Relaxed structures: SnSTe

In SnSTe, every Sn atom was replaced by Ti, Hf or Pt. Each began in the structure of SnSTe, and the atoms and the lattice relaxed within its symmetry.

SnSTe (P3m1), relaxed in rev-vdW-DF2 (VASP):
{"group": "P3m1", "cell": {"a": 3.896, "c": 12.453}, "sites": [["S", "1a", 0, 0, 0.745], ["S", "1b", "1/3", "2/3", 0.5148], ["Sn", "1a", 0, 0, 0.1205], ["Sn", "1c", "2/3", "1/3", 0.6297], ["Te", "1b", "1/3", "2/3", 0.9685], ["Te", "1c", "2/3", "1/3", 0.2715]]}

SnSTe (P3m1), relaxed in LDA (GPAW):
{"group": "P3m1", "cell": {"a": 3.824, "c": 12.018}, "sites": [["S", "1a", 0, 0, 0.7485], ["S", "1b", "1/3", "2/3", 0.5126], ["Sn", "1a", 0, 0, 0.1201], ["Sn", "1c", "2/3", "1/3", 0.6302], ["Te", "1b", "1/3", "2/3", 0.965], ["Te", "1c", "2/3", "1/3", 0.2737]]}

TiSTe (P3m1), relaxed in rev-vdW-DF2 (VASP):
{"group": "P3m1", "cell": {"a": 3.527, "c": 12.613}, "sites": [["S", "1a", 0, 0, 0.7348], ["S", "1b", "1/3", "2/3", 0.5163], ["Te", "1b", "1/3", "2/3", 0.9782], ["Te", "1c", "2/3", "1/3", 0.2702], ["Ti", "1a", 0, 0, 0.1245], ["Ti", "1c", "2/3", "1/3", 0.6259]]}

HfSTe (P3m1), relaxed in rev-vdW-DF2 (VASP):
{"group": "P3m1", "cell": {"a": 3.743, "c": 12.866}, "sites": [["Hf", "1a", 0, 0, 0.1251], ["Hf", "1c", "2/3", "1/3", 0.6251], ["S", "1a", 0, 0, 0.7337], ["S", "1b", "1/3", "2/3", 0.5163], ["Te", "1b", "1/3", "2/3", 0.9798], ["Te", "1c", "2/3", "1/3", 0.27]]}

PtSTe (P3m1), relaxed in rev-vdW-DF2 (VASP):
{"group": "P3m1", "cell": {"a": 3.77, "c": 10.903}, "sites": [["Pt", "1a", 0, 0, 0.1216], ["Pt", "1c", "2/3", "1/3", 0.6287], ["S", "1a", 0, 0, 0.7333], ["S", "1b", "1/3", "2/3", 0.5237], ["Te", "1b", "1/3", "2/3", 0.9792], ["Te", "1c", "2/3", "1/3", 0.2635]]}

PtSTe (P3m1), relaxed in LDA (GPAW):
{"group": "P3m1", "cell": {"a": 3.734, "c": 10.377}, "sites": [["Pt", "1a", 0, 0, 0.121], ["Pt", "1c", "2/3", "1/3", 0.6293], ["S", "1a", 0, 0, 0.736], ["S", "1b", "1/3", "2/3", 0.5224], ["Te", "1b", "1/3", "2/3", 0.9764], ["Te", "1c", "2/3", "1/3", 0.2649]]}

PtSTe (P3m1), held on the lattice of SnSTe, relaxed in rev-vdW-DF2 (VASP):
{"group": "P3m1", "cell": {"a": 3.896, "c": 12.458}, "sites": [["Pt", "1a", 0, 0, 0.0901], ["Pt", "1c", "2/3", "1/3", 0.6597], ["S", "1a", 0, 0, 0.7459], ["S", "1b", "1/3", "2/3", 0.5733], ["Te", "1b", "1/3", "2/3", 0.9725], ["Te", "1c", "2/3", "1/3", 0.2084]]}
